Relaxed structures from a DFT study of La on C's site in C (Fd-3m)

They can include metastable forms and reference structures, such as a clean host or a free molecule. Learned potentials proposed many of the starting structures, and made any amorphous part.

A periodic cell (C279La, charge +2, atomic moments summing to 0.8 μB), relaxed in r2SCAN:
280
Lattice="0 -7.1195 10.6792 -7.1195 -10.6792 0 10.6792 0 -7.1195" pbc="T T T"
C 9.321 -1.398 -6.712
La 3.799 -10.138 -6.468
C 4.866 -7.533 -5.775
C 6.67 -5.776 -5.781
C 8.451 -4.008 -5.784
C 8.441 -0.417 -5.789
C 2.751 -8.926 -5.421
C 5.779 -6.663 -4.886
C 7.563 -4.892 -4.889
C 5.786 -3.11 -4.891
C 9.345 -3.12 -4.894
C 7.568 -1.329 -4.892
C 2.123 -10.155 -4.792
C 3.944 -8.324 -4.781
C 3.118 -11.096 -3.989
C 4.863 -9.337 -3.992
C 6.665 -7.563 -4.006
C 4.89 -5.766 -3.992
C 6.677 -3.999 -4.002
C 4.897 -2.223 -4.004
C 8.46 -2.219 -4.008
C 6.67 -0.437 -3.999
C 1.253 -9.3 -3.922
C 3.085 -7.462 -3.91
C 2.222 -12.008 -3.115
C 0.407 -10.223 -3.075
C 3.995 -10.222 -3.097
C 2.195 -8.415 -3.057
C 5.776 -8.448 -3.114
C 0.429 -6.659 -3.1
C 7.56 -6.674 -3.115
C 3.998 -6.624 -3.065
C 2.222 -4.882 -3.104
C 5.788 -4.887 -3.11
C 4.01 -3.113 -3.114
C 7.569 -3.111 -3.115
C 5.789 -1.336 -3.115
C 3.115 -12.902 -2.222
C -2.216 -11.126 -2.227
C 1.328 -11.116 -2.214
C 4.891 -11.12 -2.218
C -0.467 -9.335 -2.199
C 3.101 -9.328 -2.203
C 4.887 -7.552 -2.213
C 1.315 -7.541 -2.19
C -0.454 -5.778 -2.218
C 3.112 -5.758 -2.195
C 6.674 -5.783 -2.224
C 1.335 -4.012 -2.228
C 4.899 -4.001 -2.22
C 8.455 -4.004 -2.225
C 3.122 -2.231 -2.228
C 6.68 -2.224 -2.225
C 2.222 -13.793 -1.334
C 0.445 -12.014 -1.33
C 3.999 -12.007 -1.334
C -1.342 -10.232 -1.324
C 2.217 -10.227 -1.324
C 5.777 -10.228 -1.333
C 7.556 -8.453 -1.34
C -3.102 -8.447 -1.338
C 0.431 -8.444 -1.314
C 3.998 -8.445 -1.324
C -1.339 -6.668 -1.328
C 2.219 -6.66 -1.313
C 5.784 -6.673 -1.331
C 0.444 -4.897 -1.332
C 4.011 -4.889 -1.321
C 7.567 -4.895 -1.334
C 2.239 -3.136 -1.341
C 5.795 -3.117 -1.334
C 4.021 -1.345 -1.342
C 4.891 -12.893 -0.451
C -3.976 -7.523 -0.451
C 1.354 -2.272 -0.459
C 3.115 -14.683 -0.447
C 1.335 -12.903 -0.441
C -3.974 -11.143 -0.448
C -0.445 -11.123 -0.44
C 3.109 -11.118 -0.44
C -2.224 -9.342 -0.44
C 1.327 -9.338 -0.434
C 4.887 -9.339 -0.442
C -0.453 -7.558 -0.432
C 3.11 -7.557 -0.433
C 6.667 -7.566 -0.449
C -2.224 -5.775 -0.442
C 1.332 -5.781 -0.433
C 4.899 -5.786 -0.438
C 8.455 -5.788 -0.447
C -0.447 -4.016 -0.448
C 3.128 -4.016 -0.439
C 6.682 -4.009 -0.442
C 4.911 -2.235 -0.444
C 0.448 -13.796 0.448
C 3.999 -13.776 0.431
C -1.328 -12.017 0.446
C 2.219 -12.009 0.448
C 5.777 -12.005 0.443
C -3.105 -10.241 0.443
C 3.998 -10.229 0.448
C 5.778 -8.453 0.445
C -4.862 -8.422 0.432
C 7.556 -6.679 0.436
C -1.335 -4.895 0.448
C 9.346 -4.897 0.445
C 4.042 -3.15 0.447
C 0.455 -3.139 0.439
C 2.313 -1.434 0.433
C 0.44 -10.23 0.451
C -1.339 -8.451 0.453
C 2.22 -8.45 0.453
C -3.106 -6.656 0.451
C 0.441 -6.671 0.455
C 4.006 -6.674 0.452
C 2.23 -4.9 0.452
C 5.797 -4.903 0.45
C 1.339 -14.686 1.34
C -3.938 -12.972 1.333
C -0.441 -12.905 1.337
C 3.11 -12.895 1.336
C -2.217 -11.13 1.338
C 1.33 -11.118 1.337
C 4.887 -11.119 1.335
C -3.997 -9.356 1.325
C -0.449 -9.341 1.34
C 3.11 -9.34 1.338
C 6.662 -9.347 1.331
C -2.228 -7.561 1.339
C 1.332 -7.562 1.342
C 4.893 -7.564 1.338
C 8.428 -7.582 1.306
C -0.448 -5.785 1.341
C 3.117 -5.789 1.341
C 6.679 -5.791 1.338
C 10.246 -5.798 1.322
C 1.342 -4.02 1.341
C 4.915 -4.024 1.338
C -0.432 -2.253 1.324
C -5.524 -11.409 1.469
C 4.018 -15.543 2.188
C -1.33 -13.799 2.225
C 2.217 -13.784 2.228
C -3.094 -12.032 2.229
C 0.44 -12.006 2.225
C 3.998 -12.005 2.226
C -4.862 -10.268 2.235
C -1.337 -10.232 2.227
C 2.22 -10.229 2.226
C 5.776 -10.234 2.225
C -3.121 -8.454 2.226
C 0.442 -8.451 2.229
C 4.003 -8.453 2.227
C 7.548 -8.464 2.22
C -1.338 -6.674 2.23
C 2.225 -6.676 2.23
C 5.785 -6.676 2.227
C 9.336 -6.711 2.188
C 0.445 -4.901 2.231
C 4.012 -4.904 2.229
C 7.567 -4.894 2.229
C 2.243 -3.145 2.233
C -6.637 -12.077 2.25
C 1.324 -16.46 3.142
C -0.452 -14.677 3.121
C 3.105 -14.654 3.14
C -2.219 -12.909 3.121
C 1.322 -12.887 3.119
C 4.888 -12.89 3.117
C -3.981 -11.138 3.142
C -0.45 -11.118 3.116
C 3.109 -11.116 3.116
C 6.662 -11.128 3.115
C 8.418 -9.384 3.103
C -2.229 -9.343 3.116
C 1.331 -9.341 3.116
C 4.891 -9.342 3.116
C -0.448 -7.563 3.117
C 3.114 -7.565 3.117
C 6.668 -7.566 3.114
C -2.229 -5.785 3.117
C 1.334 -5.789 3.119
C 4.895 -5.787 3.118
C -0.445 -4.011 3.119
C 3.122 -4.019 3.123
C -5.773 -12.945 3.153
C -1.342 -15.569 4.008
C -3.116 -13.796 4.008
C 3.993 -13.766 4.014
C 0.396 -13.745 4.01
C -4.893 -12.021 4.02
C -1.347 -12.001 4.007
C 2.216 -12 4.007
C 5.777 -12.009 4.008
C -3.112 -10.231 4.015
C 0.44 -10.229 4.003
C 4.002 -10.23 4.005
C 7.548 -10.25 4.005
C -1.34 -8.452 4.004
C 2.224 -8.454 4.004
C 5.783 -8.454 4.006
C 0.443 -6.677 4.006
C 4.006 -6.676 4.006
C 7.55 -6.666 4.01
C -1.337 -4.897 4.007
C 2.226 -4.902 4.01
C 0.444 -3.133 4.022
C 2.112 -15.446 4.063
C -0.461 -16.451 4.904
C -2.231 -14.68 4.897
C 1.242 -14.583 4.922
C -4.005 -12.905 4.902
C -0.474 -12.878 4.897
C 3.1 -12.876 4.908
C -2.231 -11.119 4.898
C 1.327 -11.116 4.894
C 4.892 -11.116 4.898
C -4.014 -9.342 4.893
C -0.45 -9.343 4.891
C 3.115 -9.343 4.893
C 6.673 -9.342 4.894
C -2.23 -7.564 4.892
C 1.335 -7.566 4.892
C 4.895 -7.564 4.895
C -0.446 -5.787 4.894
C 3.116 -5.788 4.895
C 1.335 -4.014 4.904
C -3.116 -15.572 5.782
C 0.39 -15.535 5.812
C -4.898 -13.793 5.786
C -1.356 -13.779 5.79
C 2.191 -13.73 5.817
C -3.123 -12.009 5.789
C 0.428 -12.002 5.783
C 4.002 -11.999 5.792
C -1.342 -10.233 5.779
C 2.225 -10.232 5.78
C 0.444 -8.457 5.778
C 4.008 -8.456 5.781
C -1.337 -6.677 5.781
C 2.227 -6.679 5.781
C 5.782 -6.67 5.786
C 0.444 -4.9 5.786
C -2.221 -16.459 6.67
C -4.004 -14.679 6.669
C -0.477 -14.661 6.692
C -2.238 -12.897 6.677
C 1.314 -12.871 6.692
C -4.013 -11.119 6.674
C -0.455 -11.132 6.66
C 3.113 -11.115 6.679
C 1.335 -9.352 6.662
C -2.236 -9.348 6.663
C -0.448 -7.572 6.663
C 3.121 -7.568 6.665
C 1.338 -5.788 6.667
C -3.096 -17.358 7.546
C -4.888 -15.569 7.546
C 0.445 -10.266 7.532
C -1.339 -8.473 7.541
C 2.235 -8.465 7.55
C -1.349 -15.565 7.576
C -3.122 -13.788 7.566
C -1.344 -12.015 7.562
C -3.122 -10.234 7.562
C 0.451 -6.685 7.551
C -3.964 -16.461 8.413
C -5.779 -14.644 8.42
C -2.235 -11.132 8.448
C -0.441 -9.41 8.39
C 1.34 -7.584 8.424
C -2.228 -14.673 8.458
C -4.01 -12.892 8.451
C -4.85 -17.373 9.299
C -4.895 -13.771 9.34
C -3.121 -12.012 9.344
C -1.341 -10.261 9.328
C 0.461 -8.553 9.258
C -5.529 -16.256 9.976
C -0.576 -7.848 9.974

A periodic cell (C127La, atomic moments summing to 0.8 μB), relaxed in r2SCAN:
128
Lattice="7.1195 -7.1195 0 7.1195 0 7.1195 0 -7.1195 7.1195" pbc="T T T"
C 4.868 -3.976 1.335
C 3.145 -2.251 1.336
C 6.477 -5.507 1.613
C 1.608 -0.637 1.598
C 3.993 -4.891 2.23
C 2.229 -3.126 2.23
C 7.608 -8.48 2.271
C 5.756 -6.633 2.275
C 6.691 -7.549 3.127
C 4.869 -5.787 3.145
C 8.464 -5.776 3.137
C 3.113 -4.008 3.114
C 1.337 -2.249 3.143
C 4.893 -2.228 3.104
C 6.687 -3.968 3.153
C 3.151 -0.431 3.152
C 7.567 -10.232 4.009
C 9.348 -8.454 4.019
C 5.791 -8.448 4.009
C 4.006 -6.671 4.008
C 7.571 -6.667 4.017
C 2.228 -4.892 3.996
C 5.782 -4.891 4.019
C 4.001 -3.119 4.003
C 6.665 -2.281 4.84
C 4.837 -0.453 4.838
C 6.68 -9.341 4.9
C 4.9 -7.56 4.9
C 8.458 -7.562 4.903
C 3.144 -5.786 4.871
C 6.678 -5.781 4.903
C 10.239 -5.782 4.902
C 1.336 -3.979 4.872
C 4.893 -4.018 4.894
C 8.457 -4 4.903
C 3.104 -2.228 4.894
C 7.606 -11.97 5.762
C 5.791 -10.232 5.793
C 9.348 -10.223 5.786
C 7.567 -8.45 5.791
C 11.089 -8.47 5.77
C 4.008 -8.448 5.793
C 5.789 -6.672 5.79
C 9.343 -6.672 5.79
C 2.272 -6.634 5.762
C 4.016 -4.891 5.786
C 7.566 -4.895 5.79
C 5.767 -3.148 5.77
C 6.319 -0.806 6.317
C 1.609 -5.521 6.485
C 6.69 -11.113 6.692
C 4.9 -9.341 6.681
C 8.458 -9.338 6.679
C 3.129 -7.551 6.691
C 6.678 -7.562 6.679
C 10.227 -7.568 6.673
C 4.903 -5.782 6.679
C 8.456 -5.783 6.678
C 12.01 -5.803 6.684
C 3.151 -3.97 6.69
C 6.673 -4.012 6.673
C 10.237 -4.003 6.681
C 4.837 -2.283 6.667
C 8.439 -2.228 6.684
La 7.426 -13.907 7.454
C 12.818 -8.54 7.508
C 5.755 -11.966 7.607
C 9.407 -11.952 7.563
C 4.006 -10.233 7.571
C 7.571 -10.224 7.574
C 11.118 -10.238 7.566
C 2.273 -8.481 7.608
C 5.789 -8.45 7.569
C 9.343 -8.451 7.569
C 4.016 -6.668 7.574
C 7.566 -6.673 7.568
C 11.115 -6.676 7.564
C 5.788 -4.895 7.569
C 9.344 -4.895 7.567
C 7.562 -3.123 7.564
C 12.01 -7.556 8.437
C 6.684 -2.229 8.438
C 8.464 -11.103 8.465
C 6.678 -9.338 8.46
C 10.239 -9.338 8.458
C 4.903 -7.562 8.459
C 8.456 -7.562 8.458
C 3.14 -5.776 8.466
C 6.678 -5.783 8.458
C 10.231 -5.783 8.457
C 4.902 -4 8.459
C 8.457 -4.008 8.457
C 12.91 -10.228 9.346
C 7.566 -8.451 9.346
C 11.129 -8.448 9.346
C 5.788 -6.672 9.346
C 9.343 -6.673 9.346
C 7.565 -4.895 9.346
C 9.408 -13.799 9.408
C 7.561 -11.951 9.41
C 11.137 -12.006 9.354
C 5.782 -10.222 9.35
C 9.351 -10.221 9.354
C 4.016 -8.455 9.35
C 10.242 -11.117 10.243
C 8.457 -9.338 10.241
C 12.023 -9.336 10.237
C 6.672 -7.568 10.229
C 10.237 -7.559 10.238
C 4.902 -5.782 10.24
C 8.457 -5.784 10.232
C 6.681 -4.003 10.238
C 11.118 -13.793 11.122
C 9.351 -12.006 11.139
C 12.909 -12.014 11.132
C 7.562 -10.238 11.122
C 11.13 -10.228 11.133
C 5.767 -8.47 11.093
C 9.344 -8.448 11.132
C 7.562 -6.677 11.118
C 12.023 -11.123 12.024
C 10.237 -9.337 12.024
C 8.438 -7.556 12.013
C 6.683 -5.803 12.011
C 12.818 -13.853 12.82
C 7.509 -8.536 12.824
C 11.129 -12.014 12.912
C 9.344 -10.228 12.912

A periodic cell (C127La, charge +2, net moment 1 μB), relaxed in HSE06:
128
Lattice="7.1195 -7.1195 0 7.1195 0 7.1195 0 -7.1195 7.1195" pbc="T T T"
C 3.152 -2.264 1.325
C 4.827 -3.929 1.351
C 1.588 -0.713 1.456
C 6.33 -5.372 1.692
C 7.598 -8.507 2.24
C 3.967 -4.87 2.24
C 2.227 -3.127 2.224
C 5.697 -6.607 2.315
C 6.685 -7.541 3.119
C 8.434 -5.787 3.114
C 3.1 -3.998 3.122
C 1.343 -2.251 3.137
C 4.887 -2.206 3.121
C 3.133 -0.452 3.131
C 4.832 -5.751 3.177
C 6.655 -3.932 3.18
C 7.561 -10.235 4.002
C 5.787 -8.452 3.995
C 9.344 -8.456 4.011
C 3.991 -6.674 4.015
C 7.562 -6.668 4.013
C 2.221 -4.892 3.999
C 5.766 -4.871 4.041
C 3.997 -3.108 4.01
C 6.68 -9.34 4.89
C 4.902 -7.562 4.889
C 8.456 -7.563 4.896
C 3.135 -5.784 4.873
C 6.671 -5.779 4.902
C 10.238 -5.791 4.89
C 1.339 -3.977 4.873
C 4.886 -3.999 4.909
C 8.458 -4.016 4.885
C 6.68 -2.267 4.853
C 3.112 -2.219 4.897
C 4.875 -0.453 4.874
C 2.262 -6.694 5.747
C 7.576 -11.988 5.754
C 5.785 -10.23 5.779
C 9.344 -10.22 5.784
C 4.019 -8.461 5.77
C 11.114 -8.457 5.783
C 7.563 -8.449 5.783
C 5.786 -6.674 5.783
C 9.344 -6.674 5.783
C 4.009 -4.892 5.787
C 7.567 -4.9 5.782
C 5.781 -3.129 5.78
C 1.583 -5.589 6.434
C 6.546 -0.735 6.407
C 6.674 -11.101 6.693
C 4.9 -9.342 6.67
C 8.455 -9.333 6.673
C 3.143 -7.581 6.665
C 6.677 -7.562 6.672
C 10.232 -7.563 6.672
C 4.9 -5.787 6.672
C 8.456 -5.787 6.672
C 12.012 -5.786 6.697
C 3.138 -3.976 6.672
C 6.677 -4.016 6.669
C 10.242 -4.015 6.67
C 4.868 -2.255 6.667
C 8.476 -2.27 6.654
C 2.301 -8.541 7.542
C 12.883 -8.516 7.526
C 9.378 -11.987 7.551
C 5.688 -11.899 7.613
C 3.996 -10.226 7.558
C 7.56 -10.213 7.568
C 11.123 -10.235 7.564
C 5.786 -8.449 7.56
C 9.344 -8.449 7.564
C 4.015 -6.682 7.556
C 7.565 -6.675 7.561
C 11.114 -6.668 7.566
C 5.787 -4.9 7.561
C 9.344 -4.899 7.56
C 7.574 -3.137 7.552
La 7.338 -13.712 7.754
C 10.239 -9.34 8.448
C 12.01 -7.54 8.443
C 3.128 -5.797 8.439
C 4.898 -4.011 8.449
C 6.69 -2.252 8.437
C 8.438 -11.101 8.455
C 6.67 -9.327 8.459
C 4.901 -7.565 8.452
C 8.456 -7.561 8.452
C 6.678 -5.788 8.451
C 10.226 -5.778 8.458
C 8.459 -4.016 8.451
C 9.376 -13.826 9.344
C 11.127 -12.02 9.339
C 9.349 -10.229 9.341
C 12.907 -10.243 9.339
C 4.011 -8.457 9.342
C 11.132 -8.452 9.339
C 7.566 -8.449 9.341
C 5.787 -6.676 9.339
C 9.343 -6.674 9.341
C 7.565 -4.9 9.34
C 7.522 -11.902 9.439
C 5.763 -10.189 9.362
C 10.238 -11.129 10.225
C 8.458 -9.342 10.228
C 12.024 -9.345 10.224
C 6.677 -7.565 10.227
C 10.24 -7.562 10.227
C 4.899 -5.79 10.229
C 8.457 -5.786 10.228
C 6.68 -4.011 10.23
C 11.124 -13.796 11.12
C 9.347 -12.02 11.114
C 12.907 -12.019 11.12
C 7.569 -10.226 11.129
C 11.131 -10.24 11.115
C 5.783 -8.457 11.114
C 9.357 -8.462 11.107
C 7.571 -6.683 11.112
C 12.023 -11.129 12.01
C 10.245 -9.353 12.003
C 8.463 -7.581 11.986
C 6.69 -5.798 12.001
C 7.588 -8.545 12.823
C 12.898 -13.828 12.866
C 11.132 -12.02 12.899
C 9.359 -10.261 12.886

A periodic cell (C127La, charge +1), relaxed in HSE06:
128
Lattice="7.1195 -7.1195 0 7.1195 0 7.1195 0 -7.1195 7.1195" pbc="T T T"
C 3.147 -2.256 1.319
C 4.822 -3.931 1.354
C 1.576 -0.684 1.431
C 6.291 -5.394 1.721
C 7.598 -8.49 2.225
C 3.961 -4.872 2.246
C 2.226 -3.121 2.221
C 5.676 -6.607 2.331
C 6.679 -7.54 3.117
C 8.431 -5.789 3.116
C 3.097 -3.996 3.121
C 1.34 -2.241 3.129
C 4.887 -2.205 3.121
C 3.134 -0.448 3.129
C 4.822 -5.765 3.187
C 6.651 -3.933 3.184
C 7.567 -10.237 3.999
C 5.792 -8.457 3.993
C 9.345 -8.454 4.009
C 3.993 -6.677 4.013
C 7.56 -6.67 4.012
C 2.226 -4.897 3.996
C 5.76 -4.872 4.045
C 3.997 -3.107 4.01
C 6.683 -9.347 4.889
C 4.905 -7.569 4.886
C 8.456 -7.564 4.896
C 3.147 -5.8 4.862
C 6.67 -5.78 4.902
C 10.238 -5.792 4.89
C 1.341 -3.989 4.876
C 4.887 -3.996 4.912
C 8.459 -4.015 4.885
C 6.687 -2.257 4.861
C 3.113 -2.221 4.897
C 4.879 -0.446 4.876
C 7.598 -12.012 5.747
C 2.297 -6.7 5.708
C 5.792 -10.244 5.78
C 9.345 -10.228 5.783
C 4.028 -8.471 5.767
C 7.565 -8.455 5.782
C 11.118 -8.454 5.783
C 5.788 -6.678 5.782
C 9.344 -6.675 5.782
C 4.011 -4.897 5.781
C 7.567 -4.899 5.782
C 5.785 -3.121 5.782
C 1.573 -5.686 6.436
C 6.579 -0.688 6.429
C 6.68 -11.12 6.697
C 4.905 -9.352 6.668
C 8.456 -9.341 6.673
C 3.153 -7.586 6.65
C 6.678 -7.566 6.671
C 10.233 -7.564 6.673
C 4.903 -5.789 6.669
C 8.457 -5.787 6.671
C 12.012 -5.788 6.699
C 3.134 -3.988 6.67
C 6.679 -4.012 6.668
C 10.242 -4.015 6.669
C 8.478 -2.263 6.65
C 4.879 -2.242 6.671
C 9.381 -12.011 7.526
C 2.297 -8.528 7.536
C 12.9 -8.492 7.529
C 4.019 -6.687 7.55
C 7.576 -3.129 7.55
C 5.677 -11.906 7.629
C 3.993 -10.225 7.561
C 7.56 -10.225 7.566
C 11.127 -10.237 7.559
C 5.788 -8.455 7.559
C 9.344 -8.455 7.561
C 7.567 -6.678 7.559
C 11.114 -6.67 7.567
C 5.79 -4.901 7.558
C 9.344 -4.899 7.559
La 7.369 -13.605 7.754
C 8.432 -11.121 8.448
C 10.238 -9.347 8.445
C 4.903 -7.568 8.448
C 8.457 -7.566 8.45
C 12.011 -7.538 8.45
C 3.131 -5.803 8.434
C 6.679 -5.789 8.448
C 4.902 -4.011 8.445
C 8.459 -4.012 8.448
C 6.694 -2.24 8.434
C 6.671 -9.335 8.457
C 10.226 -5.779 8.458
C 9.381 -13.83 9.344
C 11.129 -12.023 9.333
C 9.346 -10.244 9.334
C 12.912 -10.241 9.333
C 4.011 -8.456 9.34
C 7.567 -8.456 9.338
C 11.133 -8.457 9.335
C 5.79 -6.679 9.336
C 9.344 -6.678 9.338
C 7.568 -4.901 9.336
C 7.5 -11.908 9.447
C 5.76 -10.191 9.365
C 10.239 -11.136 10.22
C 8.459 -9.352 10.222
C 12.026 -9.349 10.221
C 6.68 -7.569 10.225
C 10.242 -7.568 10.223
C 4.902 -5.792 10.226
C 8.459 -5.788 10.225
C 6.683 -4.011 10.226
C 11.127 -13.797 11.119
C 9.345 -12.023 11.112
C 12.912 -12.023 11.116
C 7.564 -10.225 11.132
C 11.134 -10.245 11.111
C 5.785 -8.455 11.116
C 9.359 -8.471 11.097
C 7.576 -6.687 11.107
C 12.026 -11.136 12.008
C 10.249 -9.359 11.998
C 8.478 -7.587 11.975
C 6.694 -5.802 11.997
C 7.592 -8.528 12.828
C 12.901 -13.827 12.864
C 11.133 -12.022 12.9
C 9.359 -10.26 12.886

A periodic cell (C127La, net moment 1 μB), relaxed in HSE06:
128
Lattice="7.1195 -7.1195 0 7.1195 0 7.1195 0 -7.1195 7.1195" pbc="T T T"
C 4.837 -3.946 1.343
C 3.151 -2.259 1.32
C 1.609 -0.708 1.522
C 6.317 -5.422 1.693
C 7.605 -8.497 2.247
C 3.971 -4.879 2.239
C 2.228 -3.125 2.223
C 5.697 -6.615 2.309
C 6.683 -7.545 3.117
C 8.438 -5.792 3.116
C 3.103 -4.001 3.116
C 1.336 -2.25 3.136
C 4.893 -2.212 3.116
C 3.144 -0.443 3.137
C 4.837 -5.775 3.172
C 6.664 -3.948 3.169
C 7.568 -10.236 4.001
C 5.79 -8.454 3.996
C 9.347 -8.457 4.012
C 3.999 -6.675 4.007
C 7.562 -6.672 4.011
C 2.228 -4.895 3.992
C 5.767 -4.879 4.034
C 4 -3.111 4.006
C 6.681 -9.346 4.891
C 4.902 -7.567 4.888
C 8.457 -7.565 4.896
C 3.151 -5.798 4.858
C 6.672 -5.781 4.9
C 10.237 -5.79 4.891
C 1.336 -3.981 4.868
C 4.893 -4.002 4.905
C 8.457 -4.011 4.888
C 6.687 -2.261 4.856
C 3.113 -2.222 4.896
C 4.869 -0.443 4.864
C 7.605 -11.99 5.74
C 2.29 -6.672 5.719
C 5.791 -10.241 5.783
C 9.347 -10.225 5.78
C 4.019 -8.463 5.774
C 7.566 -8.454 5.783
C 11.113 -8.458 5.779
C 5.788 -6.677 5.783
C 9.344 -6.676 5.783
C 4.015 -4.894 5.779
C 7.566 -4.898 5.783
C 5.782 -3.126 5.779
C 1.608 -5.595 6.412
C 6.478 -0.722 6.397
C 6.683 -11.12 6.691
C 4.903 -9.349 6.67
C 8.457 -9.341 6.672
C 3.141 -7.574 6.663
C 6.678 -7.566 6.671
C 10.231 -7.565 6.672
C 4.903 -5.787 6.67
C 8.457 -5.787 6.671
C 12.011 -5.792 6.692
C 3.144 -3.979 6.674
C 6.678 -4.011 6.669
C 10.239 -4.011 6.671
C 4.869 -2.253 6.675
C 8.465 -2.247 6.663
C 9.391 -11.988 7.523
C 12.874 -8.502 7.523
C 5.697 -11.928 7.621
C 3.999 -10.23 7.562
C 7.562 -10.226 7.565
C 11.125 -10.236 7.558
C 2.29 -8.518 7.564
C 5.788 -8.454 7.56
C 9.344 -8.454 7.561
C 4.017 -6.682 7.555
C 7.566 -6.676 7.561
C 11.115 -6.673 7.564
C 5.789 -4.899 7.56
C 9.343 -4.898 7.56
C 7.571 -3.126 7.554
La 7.421 -13.678 7.679
C 8.439 -11.121 8.445
C 10.237 -9.346 8.447
C 12.01 -7.545 8.445
C 3.13 -5.798 8.438
C 6.678 -5.787 8.45
C 4.9 -4.008 8.448
C 8.458 -4.011 8.45
C 6.69 -2.236 8.437
C 6.673 -9.337 8.456
C 4.903 -7.567 8.45
C 8.456 -7.566 8.45
C 10.227 -5.781 8.456
C 11.128 -12.02 9.336
C 9.344 -10.24 9.336
C 12.91 -10.237 9.336
C 4.015 -8.458 9.343
C 7.566 -8.454 9.339
C 11.129 -8.455 9.336
C 5.789 -6.677 9.338
C 9.343 -6.677 9.339
C 7.567 -4.899 9.338
C 9.391 -13.832 9.367
C 7.509 -11.931 9.425
C 5.767 -10.202 9.358
C 10.237 -11.132 10.225
C 8.457 -9.349 10.226
C 12.023 -9.345 10.224
C 6.678 -7.568 10.226
C 10.239 -7.567 10.226
C 4.9 -5.789 10.229
C 8.458 -5.787 10.226
C 6.681 -4.008 10.229
C 11.125 -13.798 11.12
C 9.344 -12.02 11.116
C 12.911 -12.021 11.12
C 7.562 -10.23 11.126
C 11.13 -10.241 11.116
C 5.782 -8.458 11.111
C 9.351 -8.463 11.109
C 7.571 -6.682 11.112
C 12.023 -11.132 12.011
C 10.243 -9.352 12.005
C 8.465 -7.573 11.991
C 6.691 -5.8 12.002
C 7.563 -8.519 12.837
C 12.875 -13.834 12.855
C 11.129 -12.02 12.902
C 9.351 -10.248 12.894

A periodic cell (C127La, charge -1), relaxed in HSE06:
128
Lattice="7.1195 -7.1195 0 7.1195 0 7.1195 0 -7.1195 7.1195" pbc="T T T"
C 4.857 -3.966 1.329
C 3.151 -2.259 1.326
C 6.385 -5.483 1.634
C 1.625 -0.716 1.602
C 3.986 -4.888 2.23
C 2.23 -3.129 2.227
C 7.612 -8.504 2.272
C 5.727 -6.629 2.282
C 6.686 -7.553 3.119
C 8.448 -5.792 3.118
C 3.111 -4.007 3.111
C 1.33 -2.258 3.145
C 4.897 -2.221 3.109
C 3.151 -0.438 3.146
C 4.857 -5.789 3.152
C 6.68 -3.966 3.152
C 7.567 -10.235 4.002
C 5.788 -8.452 4.001
C 9.349 -8.459 4.016
C 4.004 -6.671 4.003
C 7.564 -6.673 4.01
C 2.23 -4.891 3.989
C 5.777 -4.887 4.02
C 4.003 -3.115 4.002
C 6.678 -9.345 4.892
C 4.898 -7.563 4.892
C 8.457 -7.565 4.897
C 3.151 -5.792 4.859
C 6.675 -5.783 4.898
C 10.236 -5.787 4.893
C 1.33 -3.973 4.86
C 4.897 -4.008 4.896
C 8.454 -4.005 4.893
C 6.68 -2.264 4.853
C 3.111 -2.223 4.894
C 4.857 -0.441 4.853
C 7.612 -11.965 5.733
C 2.279 -6.636 5.732
C 5.788 -10.235 5.786
C 9.349 -10.221 5.778
C 4.008 -8.454 5.784
C 7.565 -8.453 5.784
C 11.106 -8.462 5.775
C 5.787 -6.674 5.784
C 9.342 -6.675 5.784
C 4.019 -4.89 5.777
C 7.564 -4.896 5.784
C 5.777 -3.132 5.775
C 1.625 -5.514 6.403
C 6.385 -0.747 6.371
C 6.686 -11.118 6.684
C 4.898 -9.345 6.674
C 8.457 -9.34 6.672
C 3.127 -7.559 6.678
C 6.676 -7.564 6.673
C 10.23 -7.567 6.67
C 4.902 -5.784 6.671
C 8.456 -5.785 6.672
C 12.011 -5.796 6.683
C 3.151 -3.971 6.679
C 6.675 -4.01 6.67
C 10.236 -4.006 6.674
C 4.857 -2.264 6.676
C 8.449 -2.231 6.679
C 9.399 -11.965 7.524
C 12.847 -8.513 7.517
La 7.513 -13.795 7.562
C 5.728 -11.956 7.607
C 4.004 -10.234 7.567
C 7.565 -10.227 7.564
C 11.123 -10.235 7.557
C 2.279 -8.505 7.6
C 5.787 -8.453 7.563
C 9.342 -8.453 7.562
C 4.013 -6.675 7.562
C 7.565 -6.675 7.562
C 11.116 -6.675 7.562
C 5.787 -4.896 7.562
C 9.342 -4.897 7.562
C 7.565 -3.122 7.56
C 8.449 -11.119 8.445
C 10.236 -9.344 8.45
C 12.011 -7.554 8.441
C 3.127 -5.791 8.446
C 6.686 -2.231 8.441
C 6.675 -9.339 8.454
C 4.902 -7.566 8.453
C 8.456 -7.565 8.452
C 6.676 -5.785 8.452
C 10.23 -5.783 8.454
C 4.898 -4.005 8.45
C 8.457 -4.01 8.453
C 11.127 -12.016 9.341
C 5.777 -10.218 9.35
C 9.343 -10.234 9.341
C 12.907 -10.234 9.339
C 4.019 -8.459 9.347
C 7.564 -8.453 9.34
C 11.125 -8.452 9.339
C 5.787 -6.675 9.341
C 9.342 -6.675 9.34
C 7.565 -4.897 9.34
C 9.399 -13.833 9.392
C 7.526 -11.957 9.399
C 10.235 -11.126 10.23
C 8.454 -9.344 10.232
C 12.019 -9.342 10.229
C 6.675 -7.567 10.227
C 10.236 -7.563 10.232
C 4.898 -5.786 10.232
C 8.457 -5.784 10.227
C 6.678 -4.005 10.232
C 11.123 -13.798 11.122
C 9.343 -12.016 11.122
C 12.907 -12.017 11.123
C 7.558 -10.235 11.122
C 11.125 -10.234 11.122
C 5.777 -8.462 11.105
C 9.343 -8.454 11.121
C 7.565 -6.677 11.114
C 12.019 -11.127 12.015
C 10.235 -9.343 12.014
C 8.449 -7.558 12.006
C 6.686 -5.796 12.005
C 12.847 -13.84 12.843
C 7.527 -8.512 12.844
C 11.125 -12.017 12.905
C 9.343 -10.235 12.903
